Tetragonal NaMgBN2 from first principles

This crystal was modelled from LiMgBN2 (I-4m2) by replacing Li by Na.

The geometry is from r2SCAN (VASP, 520 eV cutoff) under symmetry constraints. Single-point runs followed with G0W0@r2SCAN (VASP).

Computing times, on virtual CPUs of a shared Intel Xeon server
Method | k-points | One run
r2SCAN (VASP) | 7×7×7 | not given
rSCAN (GPAW) | 7×7×7 | 3.8 min on 2 CPUs
DD-RSH-CAM (VASP) | 4×4×4 | not given
HSE06 (VASP) | 4×4×4 | not given
G0W0@r2SCAN (VASP) | 4×4×4 | not given
evGW@r2SCAN (VASP) | 4×4×4 | not given
RPA@r2SCAN (VASP) | n/a | not given
One run is the wall time to compute the 5-atom cell from scratch, at fixed geometry with those k-points, plus any analysis of its bands, orbitals and charges, which differs between methods. One run of DD-RSH-CAM (VASP) leaves out the run for its permittivity. The RPA's time for a cell covers about twenty starts of its program, on the primitive cell and several k-meshes, which count as one run.

The G0W0@r2SCAN gap is rough, as its basis and k-mesh aren't fully converged. A mobility here is the drift mobility that phonons alone allow, with no impurities, defects or alloy disorder; a Hall mobility can be 0.6 to 2 times that. It is from the Boltzmann equation at the r2SCAN geometry, with bands fitted to a separate HSE06 run and spin–orbit coupling added. The phonons and couplings are PBEsol's, as the program for them takes no meta-GGA. The phonons are adjusted to match the speeds of sound and zone-centre vibrations of r2SCAN (VASP), and PBEsol's permittivity is lowered by a rule tuned to measured ones. In tests with r2SCAN the mobility was 0.7 to 1.2 times the highest measured one for the purest crystals (Si, Ge, GaAs and InP). Across 33 crystals this ratio was typically 1.3, as it was with PBEsol, and between 0.8 and 5 in four cases out of five. A change of under about 10% can be numerical.

data_NaMgBN2
_symmetry_space_group_name_H-M 'I-4m2'
_symmetry_Int_Tables_number 119
_cell_length_a 4.071
_cell_length_b 4.071
_cell_length_c 8.869
_cell_angle_alpha 90
_cell_angle_beta 90
_cell_angle_gamma 90
loop_
_atom_site_label
_atom_site_fract_x
_atom_site_fract_y
_atom_site_fract_z
Na1 0 0 0
B1 0.5 0 0.25
N1 0.5 0 0.0989
Mg1 0 0 0.5

Property | Method and value
Band gap (eV) | r2SCAN gives 2.23, G0W0@r2SCAN gives 3.91
Formation energy (eV/atom) | r2SCAN gives −0.866
Volume per atom (Å³) | r2SCAN gives 14.70
Electron mobility at 300 K (mean over directions), in cm²/(V s) | r2SCAN gives 67

In r2SCAN the gap is indirect; the valence edge is mainly N p; the conduction edge is mainly N s and Mg s. evGW@r2SCAN tends to overestimate gaps. The self-consistent evGW@r2SCAN in the program VASP gives a band gap of 4.39 eV.

At 0 K, r2SCAN finds no imaginary vibration at the zone centre. The RPA's numerical error is about 5 meV per atom in a crystal with a clear gap and 15 in one without, or at times three times that, so it doesn't resolve smaller differences. In RPA@r2SCAN (VASP), at the r2SCAN geometry, this crystal's formation energy from the elements is −0.793 eV/atom.